Relaxed structures: V2MoSe6

In V2MoSe6, one Mo atom in 4 was replaced by Ta or W. All runs used one cell of 36 atoms, in which the atoms and the lattice relaxed.

V2MoSe6 (P-1), relaxed in HSE06+D3(BJ):
{"group": "P-1", "cell": {"a": 3.247, "b": 7.157, "c": 7.884, "alpha": 110.56, "beta": 101.86, "gamma": 90.01}, "sites": [["Mo", "1a", 0, 0, 0], ["Se", "2i", 0.1726, 0.0676, 0.3461], ["Se", "2i", 0.1763, 0.5629, 0.3523], ["Se", "2i", 0.492, 0.2648, 0.9839], ["V", "2i", 0.3552, 0.7157, 0.7085]]}

Ta substituting for Mo in V2MoSe6 (P-1), 1 in 4, relaxed in r2SCAN+D3(BJ):
{"group": "P-1", "cell": {"a": 8.879, "b": 9.362, "c": 9.977, "alpha": 82.43, "beta": 74.88, "gamma": 66.19}, "sites": [["Mo", "1h", 0.5, 0.5, 0.5], ["Mo", "2i", 0.2654, 0.7344, 0.7357], ["Se", "2i", 0.0069, 0.0038, 0.7411], ["Se", "2i", 0.0866, 0.5706, 0.8366], ["Se", "2i", 0.0866, 0.5634, 0.3504], ["Se", "2i", 0.1603, 0.1909, 0.4008], ["Se", "2i", 0.171, 0.1731, 0.9127], ["Se", "2i", 0.2507, 0.7378, 0.0017], ["Se", "2i", 0.2527, 0.7624, 0.4866], ["Se", "2i", 0.333, 0.3233, 0.5906], ["Se", "2i", 0.3362, 0.3167, 0.1019], ["Se", "2i", 0.4113, 0.9407, 0.1484], ["Se", "2i", 0.4206, 0.9217, 0.6571], ["Se", "2i", 0.4967, 0.5188, 0.2418], ["Ta", "1a", 0, 0, 0], ["V", "2i", 0.1206, 0.5839, 0.5876], ["V", "2i", 0.1312, 0.1691, 0.1649], ["V", "2i", 0.3653, 0.3397, 0.342], ["V", "2i", 0.3914, 0.9086, 0.9057]]}

Ta substituting for Mo in V2MoSe6 (P-1), 1 in 4, relaxed in rVV10:
{"group": "P-1", "cell": {"a": 9.021, "b": 9.497, "c": 10.106, "alpha": 82.31, "beta": 74.86, "gamma": 66.01}, "sites": [["Mo", "1h", 0.5, 0.5, 0.5], ["Mo", "2i", 0.2655, 0.7342, 0.7354], ["Se", "2i", 0.0067, 0.0055, 0.7398], ["Se", "2i", 0.0861, 0.5641, 0.35], ["Se", "2i", 0.0878, 0.5685, 0.8381], ["Se", "2i", 0.1604, 0.1906, 0.4012], ["Se", "2i", 0.17, 0.1749, 0.9114], ["Se", "2i", 0.2512, 0.7361, 0.0031], ["Se", "2i", 0.252, 0.7641, 0.4853], ["Se", "2i", 0.3341, 0.3213, 0.5923], ["Se", "2i", 0.3355, 0.3167, 0.1021], ["Se", "2i", 0.4116, 0.941, 0.1483], ["Se", "2i", 0.4197, 0.9233, 0.6555], ["Se", "2i", 0.4963, 0.5203, 0.2404], ["Ta", "1a", 0, 0, 0], ["V", "2i", 0.1227, 0.5831, 0.5877], ["V", "2i", 0.1282, 0.17, 0.1653], ["V", "2i", 0.3665, 0.3399, 0.343], ["V", "2i", 0.3897, 0.9083, 0.9049]]}

Ta substituting for Mo in V2MoSe6 (P-1), 1 in 4, relaxed in HSE06+D3(BJ):
{"group": "P-1", "cell": {"a": 8.65, "b": 9.094, "c": 9.705, "alpha": 81.71, "beta": 75.1, "gamma": 66.18}, "sites": [["Mo", "1h", 0.5, 0.5, 0.5], ["Mo", "2i", 0.2652, 0.7342, 0.7355], ["Se", "2i", 0.0058, 0.0116, 0.7346], ["Se", "2i", 0.085, 0.5641, 0.3493], ["Se", "2i", 0.0879, 0.5644, 0.8424], ["Se", "2i", 0.1628, 0.1899, 0.4001], ["Se", "2i", 0.1696, 0.1816, 0.9056], ["Se", "2i", 0.2513, 0.769, 0.4815], ["Se", "2i", 0.2521, 0.7293, 0.0076], ["Se", "2i", 0.3341, 0.3171, 0.5952], ["Se", "2i", 0.3353, 0.3145, 0.1011], ["Se", "2i", 0.4124, 0.9408, 0.1488], ["Se", "2i", 0.4184, 0.9283, 0.6526], ["Se", "2i", 0.4959, 0.5254, 0.2364], ["Ta", "1a", 0, 0, 0], ["V", "2i", 0.1239, 0.5845, 0.5898], ["V", "2i", 0.1256, 0.1681, 0.1606], ["V", "2i", 0.3701, 0.3394, 0.343], ["V", "2i", 0.3822, 0.9108, 0.9058]]}

W substituting for Mo in V2MoSe6 (P-1), 1 in 4, relaxed in r2SCAN+D3(BJ):
{"group": "P-1", "cell": {"a": 8.82, "b": 9.375, "c": 9.945, "alpha": 83.01, "beta": 75.15, "gamma": 66.2}, "sites": [["Mo", "1h", 0.5, 0.5, 0.5], ["Mo", "2i", 0.2618, 0.7383, 0.7388], ["Se", "2i", 0.005, 0.0065, 0.7427], ["Se", "2i", 0.0863, 0.5717, 0.8391], ["Se", "2i", 0.0873, 0.5623, 0.351], ["Se", "2i", 0.1611, 0.1902, 0.3978], ["Se", "2i", 0.1649, 0.1762, 0.9087], ["Se", "2i", 0.2484, 0.7397, 0.0043], ["Se", "2i", 0.2513, 0.7617, 0.488], ["Se", "2i", 0.3334, 0.3232, 0.5902], ["Se", "2i", 0.3383, 0.3109, 0.1018], ["Se", "2i", 0.4105, 0.9418, 0.1469], ["Se", "2i", 0.4177, 0.9243, 0.6577], ["Se", "2i", 0.4974, 0.5159, 0.2415], ["V", "2i", 0.1198, 0.584, 0.5893], ["V", "2i", 0.129, 0.1664, 0.1593], ["V", "2i", 0.3677, 0.3364, 0.3405], ["V", "2i", 0.3804, 0.9145, 0.9084], ["W", "1a", 0, 0, 0]]}

W substituting for Mo in V2MoSe6 (P-1), 1 in 4, relaxed in rVV10:
{"group": "P-1", "cell": {"a": 8.959, "b": 9.501, "c": 10.075, "alpha": 82.81, "beta": 75.12, "gamma": 66.08}, "sites": [["Mo", "1h", 0.5, 0.5, 0.5], ["Mo", "2i", 0.2604, 0.7396, 0.74], ["Se", "2i", 0.0045, 0.0089, 0.7412], ["Se", "2i", 0.0864, 0.5703, 0.8405], ["Se", "2i", 0.0873, 0.5629, 0.3505], ["Se", "2i", 0.1609, 0.1896, 0.3984], ["Se", "2i", 0.1645, 0.1779, 0.9074], ["Se", "2i", 0.2486, 0.7376, 0.006], ["Se", "2i", 0.251, 0.7636, 0.4871], ["Se", "2i", 0.3341, 0.3215, 0.5917], ["Se", "2i", 0.3382, 0.3115, 0.1016], ["Se", "2i", 0.4107, 0.941, 0.1474], ["Se", "2i", 0.4172, 0.9261, 0.6565], ["Se", "2i", 0.4976, 0.5172, 0.24], ["V", "2i", 0.1214, 0.5841, 0.5897], ["V", "2i", 0.1276, 0.1661, 0.1589], ["V", "2i", 0.3691, 0.3367, 0.3411], ["V", "2i", 0.379, 0.9142, 0.908], ["W", "1a", 0, 0, 0]]}

W substituting for Mo in V2MoSe6 (P-1), 1 in 4, relaxed in HSE06+D3(BJ):
{"group": "P-1", "cell": {"a": 8.594, "b": 9.126, "c": 9.676, "alpha": 82.36, "beta": 75.37, "gamma": 66.12}, "sites": [["Mo", "1h", 0.5, 0.5, 0.5], ["Mo", "2i", 0.2622, 0.7379, 0.7385], ["Se", "2i", 0.0037, 0.0125, 0.737], ["Se", "2i", 0.0846, 0.5638, 0.3493], ["Se", "2i", 0.0881, 0.5655, 0.8437], ["Se", "2i", 0.1633, 0.1891, 0.3994], ["Se", "2i", 0.1642, 0.1821, 0.9041], ["Se", "2i", 0.2495, 0.768, 0.4827], ["Se", "2i", 0.2506, 0.7328, 0.0091], ["Se", "2i", 0.3353, 0.3172, 0.5952], ["Se", "2i", 0.3357, 0.3122, 0.1004], ["Se", "2i", 0.4124, 0.9408, 0.1484], ["Se", "2i", 0.4165, 0.9298, 0.6529], ["Se", "2i", 0.4953, 0.5224, 0.2363], ["V", "2i", 0.1241, 0.5838, 0.5903], ["V", "2i", 0.1246, 0.1671, 0.1585], ["V", "2i", 0.3711, 0.337, 0.3422], ["V", "2i", 0.3772, 0.9142, 0.907], ["W", "1a", 0, 0, 0]]}
